Relaxed structures: PbTiO3

In PbTiO3, one Pb atom in 6 was replaced by Sn, Sb or Bi. All runs used one cell of 30 atoms, in which the atoms and the lattice relaxed.

Sn substituting for Pb in PbTiO3 (P21/m), 1 in 6, relaxed in HSE06:
30
Lattice="6.239 -3.8206 0.1003 -2.0769 3.823 6.4326 -6.24 -7.6429 -0.1039" pbc="T T T"
O -3.307 -8.582 0.701
O -3.032 -4.779 0.687
O 3.027 -4.79 0.822
Ti -3.242 -6.684 1.167
Ti -3.233 -2.883 1.157
Ti 2.941 -2.852 1.278
Sn 0.057 -8.592 1.881
O -4.849 -6.527 1.908
Pb -0.12 -4.79 1.865
Pb -0.092 -0.934 1.859
O 1.422 -6.84 2.027
O 1.34 -2.875 2.014
O -1.811 -2.865 2.316
O -1.892 -6.679 2.366
O 4.327 -2.876 2.446
O -6.366 -4.785 3.868
O -0.232 -4.79 4.087
O -0.227 -0.928 4.077
O -3.462 -0.935 4.419
O -3.448 -4.792 4.465
Pb -1.989 0.96 4.546
Pb -1.989 -6.676 4.588
Pb -1.954 -2.882 4.575
O 2.743 -0.955 4.556
Ti -5.061 -4.775 5.156
Ti 1.19 -4.78 5.256
Ti 1.15 -0.948 5.28
O -5.148 -2.869 5.611
O 1.021 -2.867 5.717
O 1.068 0.964 5.742

Sn substituting for Pb in PbTiO3 (P21/m), 1 in 6, relaxed in PBEsol:
30
Lattice="6.1458 -3.8011 0.1762 -1.9683 3.8009 6.3389 -6.1447 -7.6003 -0.1766" pbc="T T T"
O -3.134 -8.536 0.674
O -2.849 -4.752 0.66
O 3.148 -4.76 0.876
Ti -3.162 -6.641 1.132
Ti -3.155 -2.869 1.136
Ti 2.961 -2.839 1.316
Sn -0.052 -8.554 1.828
Pb -0.129 -4.774 1.794
Pb -0.099 -0.941 1.79
O -4.759 -6.504 1.87
O 1.408 -6.782 2.068
O 1.372 -2.869 2.058
O -1.746 -6.691 2.311
O -1.704 -2.851 2.291
O 4.41 -2.801 2.463
O -6.316 -4.759 3.765
O -0.248 -4.765 4.038
O -0.228 -0.927 4.027
O -3.347 -4.761 4.328
O -3.37 -0.918 4.256
O 2.763 -0.967 4.487
Pb -1.847 0.952 4.528
Pb -1.853 -6.641 4.565
Pb -1.832 -2.863 4.559
Ti -4.954 -4.747 5.023
Ti 1.207 -4.748 5.199
Ti 1.182 -0.952 5.225
O -5.129 -2.845 5.472
O 0.941 -2.856 5.668
O 1.013 0.952 5.67

Sn substituting for Pb in PbTiO3 (P21/m), 1 in 6, relaxed in r2SCAN:
30
Lattice="6.1886 -3.8256 0.1608 -1.9967 3.8269 6.3276 -6.1877 -7.6499 -0.1636" pbc="T T T"
O -3.251 -8.589 0.678
O -2.934 -4.784 0.664
O 3.066 -4.794 0.868
Ti -3.193 -6.688 1.14
Ti -3.188 -2.888 1.137
Ti 2.953 -2.855 1.315
Sn 0.019 -8.606 1.823
Pb -0.116 -4.798 1.796
Pb -0.082 -0.941 1.791
O -4.8 -6.524 1.885
O 1.411 -6.854 2.065
O 1.351 -2.883 2.057
O -1.796 -6.715 2.318
O -1.735 -2.869 2.281
O 4.385 -2.844 2.46
O -6.337 -4.794 3.758
O -0.238 -4.799 4.027
O -0.221 -0.921 4.017
O -3.392 -0.928 4.244
O -3.368 -4.791 4.316
Pb -1.881 -2.886 4.544
O 2.774 -0.969 4.455
Pb -1.905 0.962 4.517
Pb -1.909 -6.683 4.554
Ti -4.983 -4.778 5.016
Ti 1.221 -4.782 5.174
Ti 1.188 -0.952 5.203
O -5.089 -2.867 5.467
O 1.018 -2.872 5.641
O 1.096 0.963 5.66

Sb substituting for Pb in PbTiO3 (P21/m), 1 in 6, spin-polarized, relaxed in HSE06:
30
Lattice="6.2404 -3.8432 0.0835 -2.0838 3.8647 6.4488 -6.2333 -7.6768 -0.1263" pbc="T T T"
O -2.957 -4.748 0.63
O -3.377 -8.676 0.657
O 2.944 -4.846 0.8
Ti -3.235 -2.922 1.114
Ti -3.149 -6.706 1.154
Ti 2.897 -2.882 1.257
O -4.977 -6.394 1.829
Pb -0.024 -0.858 1.837
Sb 0.093 -8.64 1.934
Pb -0.214 -4.763 1.869
O 1.391 -7.062 1.97
O 1.304 -2.883 2.009
O -1.832 -2.903 2.29
O -1.807 -6.674 2.434
O 4.314 -2.883 2.407
O -6.316 -4.807 3.82
O -0.242 -4.765 4.104
O -0.23 -0.916 4.059
O -3.452 -0.919 4.367
Pb -2.043 0.965 4.526
Pb -1.957 -6.705 4.614
O -3.397 -4.823 4.6
Pb -1.921 -2.848 4.555
O 2.738 -0.921 4.555
Ti -5.038 -4.78 5.201
Ti 1.212 -4.793 5.229
Ti 1.138 -0.928 5.274
O -5.115 -2.866 5.57
O 1.056 -2.85 5.682
O 1.046 0.967 5.739

Sb substituting for Pb in PbTiO3 (P21/m), 1 in 6, spin-polarized, relaxed in PBEsol:
30
Lattice="6.1171 -3.8278 0.1307 -2.0053 3.8294 6.3349 -6.1141 -7.6507 -0.1352" pbc="T T T"
O -3.296 -8.581 0.702
O -2.856 -4.789 0.67
O 2.949 -4.802 0.882
Ti -3.159 -6.68 1.126
Ti -3.163 -2.897 1.128
Ti 2.904 -2.857 1.292
O -4.82 -6.389 1.842
Pb -0.132 -4.763 1.792
Pb -0.089 -0.971 1.786
Sb -0.037 -8.623 1.879
O 1.314 -7.015 1.988
O 1.313 -2.873 2.082
O -1.756 -6.771 2.302
O -1.71 -2.873 2.275
O 4.377 -2.77 2.408
O -6.274 -4.796 3.748
O -0.249 -4.798 4.045
O -0.257 -0.924 4.033
O -3.345 -0.943 4.214
O -3.317 -4.815 4.391
O 2.727 -0.931 4.454
Pb -1.931 0.951 4.526
Pb -1.891 -6.689 4.574
Pb -1.853 -2.861 4.562
Ti -4.935 -4.778 5.078
Ti 1.212 -4.781 5.17
Ti 1.143 -0.943 5.223
O -5.005 -2.869 5.484
O 1.058 -2.869 5.633
O 1.046 0.966 5.666

Sb substituting for Pb in PbTiO3 (P21/m), 1 in 6, spin-polarized, relaxed in r2SCAN:
30
Lattice="6.1887 -3.8557 0.1435 -2.0153 3.8568 6.312 -6.1768 -7.6926 -0.1527" pbc="T T T"
O -2.874 -4.781 0.634
O -3.378 -8.658 0.706
O 2.948 -4.856 0.878
Ti -3.145 -6.723 1.106
Ti -3.197 -2.927 1.116
Ti 2.912 -2.883 1.298
O -4.879 -6.408 1.805
Pb -0.153 -4.777 1.786
Pb -0.04 -0.948 1.779
Sb 0.063 -8.686 1.905
O 1.371 -7.088 2.025
O 1.304 -2.901 2.071
O -1.775 -6.745 2.322
O -1.733 -2.896 2.252
O 4.377 -2.844 2.413
O -6.32 -4.851 3.724
O -0.237 -4.803 4.02
O -0.226 -0.92 3.998
O -3.371 -0.94 4.184
O -3.315 -4.833 4.417
O 2.769 -0.942 4.448
Pb -1.901 -6.725 4.55
Pb -1.86 -2.878 4.524
Pb -1.945 0.967 4.487
Ti -4.953 -4.788 5.085
Ti 1.247 -4.806 5.132
Ti 1.172 -0.944 5.197
O -5.068 -2.86 5.426
O 1.075 -2.879 5.601
O 1.077 0.95 5.655

Bi substituting for Pb in PbTiO3 (P21/m), 1 in 6, spin-polarized, relaxed in HSE06:
30
Lattice="6.183 -3.8249 0.0585 -2.1073 3.8305 6.6282 -6.1958 -7.6702 -0.06" pbc="T T T"
O -2.853 -4.789 0.716
O -3.172 -8.605 0.786
O 3.111 -4.807 0.831
Ti -3.191 -6.676 1.176
Ti -3.175 -2.903 1.156
Ti 2.98 -2.871 1.282
O 1.363 -6.88 1.845
O -4.829 -6.515 1.83
Bi -0.097 -8.602 1.896
Pb -0.159 -4.76 1.976
O 1.387 -2.885 2.017
Pb -0.111 -0.987 1.998
O -1.831 -6.772 2.407
O -1.818 -2.876 2.411
O 4.372 -2.802 2.473
O -0.279 -4.802 4.21
O -0.204 -0.901 4.216
O -6.648 -4.818 4.478
O -3.637 -4.734 4.48
O -3.55 -1.035 4.495
Pb -2.041 -6.697 4.701
Pb -2.105 -2.964 4.692
O 2.697 -0.956 4.675
Pb -1.977 0.991 4.684
Ti -5.135 -4.793 5.434
Ti 1.127 -4.795 5.394
Ti 1.126 -0.952 5.449
O -5.212 -2.864 5.855
O 1.006 -2.877 5.884
O 1.055 0.957 5.953

Bi substituting for Pb in PbTiO3 (P21/m), 1 in 6, spin-polarized, relaxed in PBEsol:
30
Lattice="6.1178 -3.8006 0.1805 -1.957 3.8008 6.4643 -6.1205 -7.6055 -0.1791" pbc="T T T"
O -2.729 -4.751 0.648
O -3.03 -8.534 0.719
O 3.177 -4.771 0.895
Ti -3.114 -6.619 1.118
Ti -3.108 -2.882 1.118
Ti 2.992 -2.853 1.333
O -4.723 -6.473 1.839
Bi -0.126 -8.544 1.878
Pb -0.122 -4.749 1.855
Pb -0.084 -0.972 1.884
O 1.398 -6.817 2.012
O 1.413 -2.862 2.088
O -1.699 -6.717 2.322
O -1.691 -2.856 2.321
O 4.427 -2.776 2.519
O -6.426 -4.777 4.087
O -0.254 -4.769 4.109
O -0.208 -0.912 4.126
O -3.433 -4.731 4.306
O -3.406 -0.967 4.284
Pb -1.892 -2.91 4.628
O 2.741 -0.966 4.57
Pb -1.86 0.959 4.625
Pb -1.896 -6.61 4.664
Ti -4.965 -4.753 5.185
Ti 1.186 -4.755 5.292
Ti 1.177 -0.955 5.341
O -5.138 -2.84 5.608
O 0.965 -2.862 5.785
O 1.033 0.944 5.826

Bi substituting for Pb in PbTiO3 (P21/m), 1 in 6, spin-polarized, relaxed in r2SCAN:
30
Lattice="6.1573 -3.8254 0.1762 -1.9746 3.8249 6.463 -6.1635 -7.6604 -0.1715" pbc="T T T"
O -3.082 -8.594 0.742
O -2.782 -4.782 0.652
O 3.137 -4.808 0.898
Ti -3.139 -6.661 1.127
Ti -3.132 -2.903 1.113
Ti 3.004 -2.877 1.346
O -4.765 -6.51 1.824
Bi -0.096 -8.6 1.85
Pb -0.11 -4.771 1.865
Pb -0.074 -0.982 1.893
O 1.399 -6.878 1.981
O 1.414 -2.876 2.095
O -1.728 -6.747 2.33
O -1.714 -2.875 2.321
O 4.433 -2.816 2.523
O -0.247 -4.803 4.107
O -0.185 -0.903 4.12
O -6.508 -4.824 4.209
O -3.476 -4.752 4.289
O -3.445 -1.003 4.257
Pb -1.935 -6.67 4.64
Pb -1.959 -2.947 4.609
O 2.759 -0.969 4.554
Pb -1.891 0.974 4.62
Ti -5.001 -4.791 5.209
Ti 1.198 -4.792 5.28
Ti 1.191 -0.961 5.333
O -5.122 -2.861 5.619
O 1.028 -2.881 5.771
O 1.117 0.947 5.837
